PtCo3Rh2Al6 (Amm2)

PtCo3Rh2Al6 was built from IrCo5Al6 (Cmmm) by replacing Ir by Pt, then replacing 40% of the Co by Rh in an ordered pattern.

We optimised the atoms and lattice with plane-wave PBEsol in our DFT code, keeping the symmetry. We then ran the hybrid HSE06 (our DFT code) on the result. For comparison we relaxed it with the machine-learned potential PET-OMat-S.

Computing times, on virtual CPUs of a shared AMD EPYC server
Method | k-points | One run
PBEsol (our DFT code) | 8×8×5 | 4.9 min on 1 CPU
r2SCAN (VASP) | 8×8×5 | not given
HSE06 (our DFT code) | 8×8×5 | 1.7 min on 16 CPUs
HISS (our DFT code) | 8×8×5 | 90 s on 16 CPUs
PET-OMat-S | n/a | under 1 s on 1 CPU
PBEsol+DMFT (w2dynamics) | 10×6×10 | not given
One run is the wall time to compute the 12-atom cell from scratch, at fixed geometry with those k-points, plus any analysis of its bands, orbitals and charges, which differs between methods. DMFT's k-points and times are for primitive cells, which can have fewer atoms, and one run covers its bands and all the iterations of its loop.

HSE06 tends to make a metal's bands too wide and its moments too large, so a GGA is often nearer to measurement. The spins were started parallel, and another order may lie lower.

Property | Method and value
Formation energy (eV/atom) | PBEsol gives −0.802, PET-OMat-S gives −0.798
Spin moment per atom (μB) | PBEsol gives 0.04, HSE06 gives 0.27
Volume per atom (Å³) | PBEsol gives 12.48, PET-OMat-S gives 12.85
Bulk modulus (GPa) | PET-OMat-S gives 176

It has no band gap in PBEsol. It has none in HSE06 or HISS either. With 10×10×7 k-points in place of 8×8×5, PBEsol converged to another spin state. Dynamical mean-field theory (PBEsol+DMFT in w2dynamics; U = 7.3 eV and J = 0.88 eV on Co d; U = 4.5 eV and J = 0.67 eV on Rh d) describes the paramagnet at 600 K. Such results depend on U and J. The paramagnet is a Fermi liquid. It has a mass enhancement of 1.6 and no large unscreened d moment.

At 0 K, PET-OMat-S finds no imaginary vibration at the zone centre. Its PBEsol energy of mixing from PtCo5Al6 and PtRh5Al6 in the Cmmm structure is +17 meV/atom.

data_PtCo3Rh2Al6
_symmetry_space_group_name_H-M 'Amm2'
_symmetry_Int_Tables_number 38
_cell_length_a 5.83
_cell_length_b 4.131
_cell_length_c 12.432
_cell_angle_alpha 90
_cell_angle_beta 90
_cell_angle_gamma 90
loop_
_atom_site_label
_atom_site_fract_x
_atom_site_fract_y
_atom_site_fract_z
Al1 0.2363 0 0.5016
Al2 0.2399 0 0.1678
Al3 0.2478 0 0.8308
Co1 0 0 0.0002
Rh1 0 0 0.3345
Co2 0 0 0.6661
Co3 0.5 0 0.3344
Rh2 0.5 0 0.6664
Pt1 0.5 0 0.9981